Relaxed structures: Ga4AlP5

Films of Ga4AlP5 with (11-20) faces were cut to different thicknesses. Each has the bulk's composition, and bare surfaces. Indices refer to the conventional cell of the ordered crystal (R3m). On the cubic axes of the simpler crystal in which Al and Ga aren't told apart, (11-20) is of the type {110}. The in-plane lattice was held at the bulk's, and all atoms relaxed.

The (11-20) surface of Ga4AlP5 (R3m), 3.8 Å film, relaxed in r2SCAN (VASP):
20
Lattice="15.8962 -0.0005 0 -0.9356 6.6144 0 0 0 14.9247" pbc="T T F"
P 14.827 1.112 6.318
P 8.271 2.486 6.307
P 1.731 3.774 6.309
P 11.075 5.11 6.319
P 4.528 6.46 6.32
Ga 12.765 0.507 7.187
Ga 6.212 1.87 7.173
Ga -0.32 3.13 7.174
Ga 9.016 4.495 7.19
Al 2.488 5.779 7.202
Ga 9.484 1.188 7.734
Al 2.956 2.472 7.723
Ga 12.297 3.814 7.738
Ga 5.745 5.178 7.752
Ga -0.788 6.437 7.75
P 2.199 0.467 8.616
P 11.543 1.803 8.605
P 4.996 3.153 8.605
P 14.359 4.419 8.606
P 7.803 5.793 8.618

The (11-20) surface of Ga4AlP5 (R3m), 5.8 Å film, relaxed in r2SCAN (VASP):
30
Lattice="15.8962 -0.0005 0 -0.9356 6.6144 0 0 0 16.8493" pbc="T T F"
P 14.962 0.989 6.3
P 8.422 2.317 6.296
P 1.869 3.636 6.315
P 11.22 4.962 6.299
P 4.679 6.282 6.3
Ga 12.756 0.52 6.833
Ga 6.218 1.837 6.827
Ga -0.332 3.161 6.838
Ga 9.015 4.491 6.833
Al 2.476 5.808 6.839
Ga 15.746 0.152 8.425
P 2.219 0.463 8.425
Ga 9.199 1.482 8.425
P 11.561 1.788 8.425
Al 2.657 2.809 8.425
P 5.022 3.1 8.425
Ga 12.001 4.129 8.425
P 14.362 4.429 8.425
Ga 5.459 5.442 8.425
P 7.821 5.757 8.425
Ga 12.756 0.52 10.016
Ga 6.218 1.837 10.022
Ga -0.332 3.161 10.011
Ga 9.015 4.491 10.016
Al 2.476 5.808 10.01
P 14.962 0.989 10.549
P 1.869 3.636 10.534
P 4.679 6.282 10.55
P 8.422 2.317 10.553
P 11.22 4.962 10.551

The (11-20) surface of Ga4AlP5 (R3m), 7.7 Å film, relaxed in r2SCAN (VASP):
40
Lattice="15.8962 -0.0005 0 -0.9356 6.6144 0 0 0 18.774" pbc="T T F"
P 14.966 0.979 6.296
P 8.423 2.316 6.287
P 1.865 3.632 6.29
P 11.222 4.957 6.292
P 4.686 6.285 6.291
Ga 12.793 0.478 6.932
Ga 6.253 1.809 6.926
Ga -0.299 3.117 6.93
Ga 9.05 4.454 6.931
Al 2.518 5.762 6.932
Ga 15.81 0.089 8.32
Ga 9.26 1.421 8.312
Al 2.709 2.744 8.299
Ga 12.064 4.063 8.314
Ga 5.522 5.387 8.312
P 2.26 0.419 8.469
P 11.601 1.746 8.464
P 5.054 3.069 8.461
P 14.405 4.386 8.462
P 7.86 5.719 8.467
P 14.872 1.079 10.312
P 8.328 2.412 10.307
P 1.793 3.727 10.305
P 11.133 5.054 10.31
P 4.586 6.376 10.313
Ga 12.532 0.756 10.46
Ga 5.99 2.08 10.462
Ga 15.342 3.396 10.454
Ga 8.792 4.729 10.462
Al 2.241 6.051 10.475
Ga 9.518 1.146 11.843
Al 2.986 2.455 11.842
Ga 12.325 3.785 11.842
Ga 5.786 5.116 11.848
Ga -0.767 6.424 11.844
P 2.333 0.325 12.484
P 11.69 1.65 12.482
P 5.154 2.978 12.483
P 14.499 4.286 12.478
P 7.955 5.623 12.487
